Relaxed structures: Ge3Si

In Ge3Si, one Ge atom in 27 (site 6 of 9) was replaced by Al or Sb. All runs used one cell of 36 atoms, in which the atoms and the lattice relaxed.

Ge3Si (P3m1), relaxed in r2SCAN (VASP):
{"group": "P3m1", "cell": {"a": 3.948, "c": 19.58}, "sites": [["Ge", "1b", "1/3", "2/3", 0.0218], ["Ge", "1b", "1/3", "2/3", 0.1476], ["Ge", "1b", "1/3", "2/3", 0.3549], ["Ge", "1b", "1/3", "2/3", 0.4811], ["Ge", "1b", "1/3", "2/3", 0.6835], ["Ge", "1b", "1/3", "2/3", 0.8095], ["Ge", "1c", "2/3", "1/3", 0.1912], ["Ge", "1c", "2/3", "1/3", 0.8528], ["Ge", "1c", "2/3", "1/3", 0.9785], ["Si", "1c", "2/3", "1/3", 0.3144], ["Si", "1c", "2/3", "1/3", 0.5219], ["Si", "1c", "2/3", "1/3", 0.6427]]}

Ge3Si (P3m1), relaxed in PBEsol (GPAW):
{"group": "P3m1", "cell": {"a": 3.956, "c": 19.599}, "sites": [["Ge", "1b", "1/3", "2/3", 0.0218], ["Ge", "1b", "1/3", "2/3", 0.1477], ["Ge", "1b", "1/3", "2/3", 0.355], ["Ge", "1b", "1/3", "2/3", 0.4812], ["Ge", "1b", "1/3", "2/3", 0.6833], ["Ge", "1b", "1/3", "2/3", 0.8093], ["Ge", "1c", "2/3", "1/3", 0.1913], ["Ge", "1c", "2/3", "1/3", 0.8527], ["Ge", "1c", "2/3", "1/3", 0.9785], ["Si", "1c", "2/3", "1/3", 0.3146], ["Si", "1c", "2/3", "1/3", 0.5219], ["Si", "1c", "2/3", "1/3", 0.6426]]}

Al substituting for Ge (site 6 of 9) in Ge3Si (P3m1), 1 in 27, relaxed in r2SCAN (VASP):
{"group": "P31m", "cell": {"a": 6.843, "c": 19.633}, "sites": [["Al", "1a", 0, 0, 0.317], ["Ge", "1a", 0, 0, 0.1915], ["Ge", "1a", 0, 0, 0.5178], ["Ge", "1a", 0, 0, 0.6439], ["Ge", "1a", 0, 0, 0.8529], ["Ge", "1a", 0, 0, 0.9783], ["Ge", "2b", "1/3", "2/3", 0.1914], ["Ge", "2b", "1/3", "2/3", 0.3174], ["Ge", "2b", "1/3", "2/3", 0.5199], ["Ge", "2b", "1/3", "2/3", 0.6455], ["Ge", "2b", "1/3", "2/3", 0.852], ["Ge", "2b", "1/3", "2/3", 0.9772], ["Ge", "3c", 0, 0.3319, 0.1466], ["Ge", "3c", 0, 0.3327, 0.8083], ["Ge", "3c", 0, 0.3348, 0.0214], ["Si", "3c", 0, 0.3325, 0.6855], ["Si", "3c", 0, 0.3361, 0.4777], ["Si", "3c", 0, 0.3378, 0.3577]]}

Al substituting for Ge (site 6 of 9) in Ge3Si (P3m1), 1 in 27, relaxed in PBEsol (GPAW):
{"group": "P31m", "cell": {"a": 6.854, "c": 19.659}, "sites": [["Al", "1a", 0, 0, 0.6824], ["Ge", "1a", 0, 0, 0.0215], ["Ge", "1a", 0, 0, 0.1469], ["Ge", "1a", 0, 0, 0.3565], ["Ge", "1a", 0, 0, 0.4825], ["Ge", "1a", 0, 0, 0.8081], ["Ge", "2b", "1/3", "2/3", 0.0229], ["Ge", "2b", "1/3", "2/3", 0.1481], ["Ge", "2b", "1/3", "2/3", 0.3546], ["Ge", "2b", "1/3", "2/3", 0.4801], ["Ge", "2b", "1/3", "2/3", 0.6825], ["Ge", "2b", "1/3", "2/3", 0.8085], ["Ge", "3c", 0, 0.665, 0.9784], ["Ge", "3c", 0, 0.6675, 0.1918], ["Ge", "3c", 0, 0.6682, 0.8533], ["Si", "3c", 0, 0.6623, 0.6423], ["Si", "3c", 0, 0.6638, 0.5224], ["Si", "3c", 0, 0.6677, 0.3146]]}

Sb substituting for Ge (site 6 of 9) in Ge3Si (P3m1), 1 in 27, relaxed in r2SCAN (VASP):
{"group": "P31m", "cell": {"a": 6.881, "c": 19.66}, "sites": [["Ge", "1a", 0, 0, 0.0222], ["Ge", "1a", 0, 0, 0.1478], ["Ge", "1a", 0, 0, 0.3548], ["Ge", "1a", 0, 0, 0.4816], ["Ge", "1a", 0, 0, 0.8183], ["Ge", "2b", "1/3", "2/3", 0.0235], ["Ge", "2b", "1/3", "2/3", 0.1487], ["Ge", "2b", "1/3", "2/3", 0.3532], ["Ge", "2b", "1/3", "2/3", 0.479], ["Ge", "2b", "1/3", "2/3", 0.6842], ["Ge", "2b", "1/3", "2/3", 0.8099], ["Ge", "3c", 0, 0.6616, 0.8545], ["Ge", "3c", 0, 0.6652, 0.9804], ["Ge", "3c", 0, 0.6673, 0.1913], ["Sb", "1a", 0, 0, 0.6834], ["Si", "3c", 0, 0.644, 0.6387], ["Si", "3c", 0, 0.6637, 0.5192], ["Si", "3c", 0, 0.6675, 0.3142]]}

Sb substituting for Ge (site 6 of 9) in Ge3Si (P3m1), 1 in 27, relaxed in PBEsol (GPAW):
{"group": "P31m", "cell": {"a": 6.899, "c": 19.646}, "sites": [["Ge", "1a", 0, 0, 0.0219], ["Ge", "1a", 0, 0, 0.1477], ["Ge", "1a", 0, 0, 0.3548], ["Ge", "1a", 0, 0, 0.4816], ["Ge", "1a", 0, 0, 0.8185], ["Ge", "2b", "1/3", "2/3", 0.0233], ["Ge", "2b", "1/3", "2/3", 0.149], ["Ge", "2b", "1/3", "2/3", 0.3531], ["Ge", "2b", "1/3", "2/3", 0.4792], ["Ge", "2b", "1/3", "2/3", 0.6842], ["Ge", "2b", "1/3", "2/3", 0.81], ["Ge", "3c", 0, 0.6613, 0.8542], ["Ge", "3c", 0, 0.6652, 0.9804], ["Ge", "3c", 0, 0.6676, 0.1914], ["Sb", "1a", 0, 0, 0.6835], ["Si", "3c", 0, 0.646, 0.6386], ["Si", "3c", 0, 0.6644, 0.5189], ["Si", "3c", 0, 0.6675, 0.3146]]}
